Relaxed structures: Li2BiNbO6

In Li2BiNbO6, every Nb atom was replaced by V, As or Sb. Each began in the structure of Li2BiNbO6, and the atoms and the lattice relaxed within its symmetry.

Li2BiNbO6 (P4/m), unstable to distortion according to a learned potential, relaxed in LDA (our DFT code):
{"group": "P4/m", "cell": {"a": 5.422, "c": 3.977}, "sites": [["Bi", "1a", 0, 0, 0], ["Li", "2f", 0, 0.5, 0.5], ["Nb", "1c", 0.5, 0.5, 0], ["O", "1b", 0, 0, 0.5], ["O", "1d", 0.5, 0.5, 0.5], ["O", "4j", 0.1775, 0.3378, 0]]}

Li2BiVO6 (P4/m), unstable to distortion according to a learned potential, relaxed in PBEsol (VASP):
{"group": "P4/m", "cell": {"a": 5.319, "c": 3.952}, "sites": [["Bi", "1a", 0, 0, 0], ["Li", "2f", 0, 0.5, 0.5], ["O", "1b", 0, 0, 0.5], ["O", "1d", 0.5, 0.5, 0.5], ["O", "4j", 0.1864, 0.3485, 0], ["V", "1c", 0.5, 0.5, 0]]}

Li2BiVO6 (P4/m), unstable to distortion according to a learned potential, relaxed in LDA (our DFT code):
{"group": "P4/m", "cell": {"a": 5.256, "c": 3.907}, "sites": [["Bi", "1a", 0, 0, 0], ["Li", "2f", 0, 0.5, 0.5], ["O", "1b", 0, 0, 0.5], ["O", "1d", 0.5, 0.5, 0.5], ["O", "4j", 0.1848, 0.3489, 0], ["V", "1c", 0.5, 0.5, 0]]}

Li2BiAsO6 (P4/m), unstable to distortion according to a learned potential, relaxed in PBEsol (VASP):
{"group": "P4/m", "cell": {"a": 5.285, "c": 3.969}, "sites": [["As", "1c", 0.5, 0.5, 0], ["Bi", "1a", 0, 0, 0], ["Li", "2f", 0, 0.5, 0.5], ["O", "1b", 0, 0, 0.5], ["O", "1d", 0.5, 0.5, 0.5], ["O", "4j", 0.1859, 0.3552, 0]]}

Li2BiAsO6 (P4/m), unstable to distortion according to a learned potential, relaxed in LDA (our DFT code):
{"group": "P4/m", "cell": {"a": 5.218, "c": 3.927}, "sites": [["As", "1c", 0.5, 0.5, 0], ["Bi", "1a", 0, 0, 0], ["Li", "2f", 0, 0.5, 0.5], ["O", "1b", 0, 0, 0.5], ["O", "1d", 0.5, 0.5, 0.5], ["O", "4j", 0.186, 0.3555, 0]]}

Li2BiSbO6 (P4/m), unstable to distortion according to a learned potential, relaxed in r2SCAN (our DFT code):
{"group": "P4/m", "cell": {"a": 5.46, "c": 4.003}, "sites": [["Bi", "1a", 0, 0, 0], ["Li", "2f", 0, 0.5, 0.5], ["O", "1b", 0, 0, 0.5], ["O", "1d", 0.5, 0.5, 0.5], ["O", "4j", 0.1763, 0.3402, 0], ["Sb", "1c", 0.5, 0.5, 0]]}

Li2BiSbO6 (P4/m), unstable to distortion according to a learned potential, relaxed in PBEsol (VASP):
{"group": "P4/m", "cell": {"a": 5.476, "c": 4.023}, "sites": [["Bi", "1a", 0, 0, 0], ["Li", "2f", 0, 0.5, 0.5], ["O", "1b", 0, 0, 0.5], ["O", "1d", 0.5, 0.5, 0.5], ["O", "4j", 0.1728, 0.3439, 0], ["Sb", "1c", 0.5, 0.5, 0]]}

Li2BiSbO6 (P4/m), unstable to distortion according to a learned potential, relaxed in LDA (our DFT code):
{"group": "P4/m", "cell": {"a": 5.416, "c": 3.983}, "sites": [["Bi", "1a", 0, 0, 0], ["Li", "2f", 0, 0.5, 0.5], ["O", "1b", 0, 0, 0.5], ["O", "1d", 0.5, 0.5, 0.5], ["O", "4j", 0.1723, 0.3441, 0], ["Sb", "1c", 0.5, 0.5, 0]]}

Li2BiVO6 (P4/m), held on the lattice of Li2BiNbO6, relaxed in r2SCAN (our DFT code):
{"group": "P4/m", "cell": {"a": 5.479, "c": 4.006}, "sites": [["Bi", "1a", 0, 0, 0], ["Li", "2f", 0, 0.5, 0.5], ["O", "1b", 0, 0, 0.5], ["O", "1d", 0.5, 0.5, 0.5], ["O", "4j", 0.1976, 0.3369, 0], ["V", "1c", 0.5, 0.5, 0]]}

Li2BiVO6 (P4/m), held on the lattice of Li2BiNbO6, relaxed in PBEsol (VASP):
{"group": "P4/m", "cell": {"a": 5.476, "c": 4.011}, "sites": [["Bi", "1a", 0, 0, 0], ["Li", "2f", 0, 0.5, 0.5], ["O", "1b", 0, 0, 0.5], ["O", "1d", 0.5, 0.5, 0.5], ["O", "4j", 0.196, 0.3421, 0], ["V", "1c", 0.5, 0.5, 0]]}

Li2BiVO6 (P4/m), held on the lattice of Li2BiNbO6, relaxed in LDA (our DFT code):
{"group": "P4/m", "cell": {"a": 5.422, "c": 3.977}, "sites": [["Bi", "1a", 0, 0, 0], ["Li", "2f", 0, 0.5, 0.5], ["O", "1b", 0, 0, 0.5], ["O", "1d", 0.5, 0.5, 0.5], ["O", "4j", 0.1949, 0.342, 0], ["V", "1c", 0.5, 0.5, 0]]}
